Relaxed structures: BiGaO3

In BiGaO3, every Bi atom was replaced by As, Y, Sb or La. Each began in the structure of BiGaO3, and the atoms and the lattice relaxed within its symmetry.

BiGaO3 (P4mm), unstable to distortion according to a learned potential, relaxed in HSE06+D3 (VASP):
{"group": "P4mm", "cell": {"a": 3.655, "c": 4.758}, "sites": [["Bi", "1a", 0, 0, 0.0121], ["Ga", "1b", 0.5, 0.5, 0.451], ["O", "1b", 0.5, 0.5, 0.8313], ["O", "2c", 0, 0.5, 0.3035]]}

BiGaO3 (P4mm), unstable to distortion according to a learned potential, relaxed in rev-vdW-DF2 (VASP):
{"group": "P4mm", "cell": {"a": 3.691, "c": 4.79}, "sites": [["Bi", "1a", 0, 0, 0.0078], ["Ga", "1b", 0.5, 0.5, 0.4511], ["O", "1b", 0.5, 0.5, 0.8339], ["O", "2c", 0, 0.5, 0.3043]]}

BiGaO3 (P4mm), unstable to distortion according to a learned potential, relaxed in r2SCAN+D3(BJ) (VASP):
{"group": "P4mm", "cell": {"a": 3.672, "c": 4.711}, "sites": [["Bi", "1a", 0, 0, 0.0066], ["Ga", "1b", 0.5, 0.5, 0.4488], ["O", "1b", 0.5, 0.5, 0.8356], ["O", "2c", 0, 0.5, 0.3052]]}

AsGaO3 (P4mm), unstable to distortion according to a learned potential, relaxed in rev-vdW-DF2 (VASP):
{"group": "P4mm", "cell": {"a": 3.527, "c": 4.779}, "sites": [["As", "1a", 0, 0, 0.042], ["Ga", "1b", 0.5, 0.5, 0.4617], ["O", "1b", 0.5, 0.5, 0.836], ["O", "2c", 0, 0.5, 0.2808]]}

AsGaO3 (P4mm), unstable to distortion according to a learned potential, relaxed in r2SCAN+D3(BJ) (VASP):
{"group": "P4mm", "cell": {"a": 3.501, "c": 4.726}, "sites": [["As", "1a", 0, 0, 0.0443], ["Ga", "1b", 0.5, 0.5, 0.4609], ["O", "1b", 0.5, 0.5, 0.836], ["O", "2c", 0, 0.5, 0.2801]]}

YGaO3 (P4mm), unstable to distortion according to a learned potential, relaxed in rev-vdW-DF2 (VASP):
{"group": "P4mm", "cell": {"a": 3.624, "c": 4.763}, "sites": [["Ga", "1b", 0.5, 0.5, 0.4457], ["O", "1b", 0.5, 0.5, 0.8356], ["O", "2c", 0, 0.5, 0.3013], ["Y", "1a", 0, 0, 0.0175]]}

YGaO3 (P4mm), unstable to distortion according to a learned potential, relaxed in r2SCAN+D3(BJ) (VASP):
{"group": "P4mm", "cell": {"a": 3.613, "c": 4.699}, "sites": [["Ga", "1b", 0.5, 0.5, 0.4427], ["O", "1b", 0.5, 0.5, 0.8358], ["O", "2c", 0, 0.5, 0.3038], ["Y", "1a", 0, 0, 0.0153]]}

SbGaO3 (P4mm), unstable to distortion according to a learned potential, relaxed in rev-vdW-DF2 (VASP):
{"group": "P4mm", "cell": {"a": 3.635, "c": 4.753}, "sites": [["Ga", "1b", 0.5, 0.5, 0.4571], ["O", "1b", 0.5, 0.5, 0.8386], ["O", "2c", 0, 0.5, 0.2938], ["Sb", "1a", 0, 0, 0.0182]]}

SbGaO3 (P4mm), unstable to distortion according to a learned potential, relaxed in r2SCAN+D3(BJ) (VASP):
{"group": "P4mm", "cell": {"a": 3.61, "c": 4.674}, "sites": [["Ga", "1b", 0.5, 0.5, 0.4557], ["O", "1b", 0.5, 0.5, 0.8407], ["O", "2c", 0, 0.5, 0.2931], ["Sb", "1a", 0, 0, 0.0187]]}

LaGaO3 (Pm-3m), unstable to distortion according to a learned potential, relaxed in HSE06+D3 (VASP):
{"group": "Pm-3m", "cell": {"a": 3.86}, "sites": [["Ga", "1b", 0.5, 0.5, 0.5], ["La", "1a", 0, 0, 0], ["O", "3c", 0, 0.5, 0.5]]}

LaGaO3 (Pm-3m), unstable to distortion according to a learned potential, relaxed in rev-vdW-DF2 (VASP):
{"group": "Pm-3m", "cell": {"a": 3.89}, "sites": [["Ga", "1b", 0.5, 0.5, 0.5], ["La", "1a", 0, 0, 0], ["O", "3c", 0, 0.5, 0.5]]}

LaGaO3 (Pm-3m), unstable to distortion according to a learned potential, relaxed in r2SCAN+D3(BJ) (VASP):
{"group": "Pm-3m", "cell": {"a": 3.871}, "sites": [["Ga", "1b", 0.5, 0.5, 0.5], ["La", "1a", 0, 0, 0], ["O", "3c", 0, 0.5, 0.5]]}

YGaO3 (P4mm), held on the lattice of BiGaO3, relaxed in HSE06+D3 (VASP):
{"group": "P4mm", "cell": {"a": 3.655, "c": 4.757}, "sites": [["Ga", "1b", 0.5, 0.5, 0.4425], ["O", "1b", 0.5, 0.5, 0.8289], ["O", "2c", 0, 0.5, 0.302], ["Y", "1a", 0, 0, 0.0261]]}

YGaO3 (P4mm), held on the lattice of BiGaO3, relaxed in rev-vdW-DF2 (VASP):
{"group": "P4mm", "cell": {"a": 3.691, "c": 4.79}, "sites": [["Ga", "1b", 0.5, 0.5, 0.444], ["O", "1b", 0.5, 0.5, 0.832], ["O", "2c", 0, 0.5, 0.3004], ["Y", "1a", 0, 0, 0.0245]]}

YGaO3 (P4mm), held on the lattice of BiGaO3, relaxed in r2SCAN+D3(BJ) (VASP):
{"group": "P4mm", "cell": {"a": 3.672, "c": 4.71}, "sites": [["Ga", "1b", 0.5, 0.5, 0.4406], ["O", "1b", 0.5, 0.5, 0.8331], ["O", "2c", 0, 0.5, 0.3034], ["Y", "1a", 0, 0, 0.0209]]}
